ZnAuGaO4 (R3m)

The starting structure is that of InGaZnO4 (R3m), with In replaced by Au.

Method
Structure relaxed by PBEsol in the program VASP. Relaxed separately: the machine-learned potential MACE-MPA-0.

Computing times, on virtual CPUs of a shared server
Method | k-points | One run
PBEsol (VASP) | 13×13×13 | 3.8 min on 2 CPUs
MACE-MPA-0 | n/a | under 1 s on 1 CPU
One run is the wall time to compute the 7-atom cell from scratch, at fixed geometry with those k-points, plus any analysis of its bands, orbitals and charges, which differs between methods.

A machine-learned potential finds that this structure, once disturbed, distorts and gains at least 117 meV per atom. The density of states is a broadened average over interpolated bands, and can be 20% or more from the value at the Fermi level itself.

Structure
The crystal is trigonal (R3m). Its primitive cell in POSCAR format:
ZnAuGaO4
1.0
1.6914 2.9296 0
-1.6914 2.9296 0
0 -1.9531 8.2975
O Zn Ga Au
4 1 1 1
Direct
0.2987 0.2987 0.8961
0.7072 0.7072 0.1217
0.1219 0.1219 0.3658
0.8652 0.8652 0.5957
0.2185 0.2185 0.6554
0.7865 0.7865 0.3594
0.002 0.002 0.0059

Properties
Formation energy (eV/atom): PBEsol gives −1.030, MACE-MPA-0 gives −1.106
Volume per atom (Å³): PBEsol gives 11.75, MACE-MPA-0 gives 12.29
Density of states at E_F (states/eV per atom): PBEsol gives 0.26

It has no band gap in PBEsol, and the states at the Fermi level are mainly Au d and O p.

Stability
At 0 K, MACE-MPA-0 finds it unstable, with imaginary vibration at the zone centre (down to 192i cm⁻¹).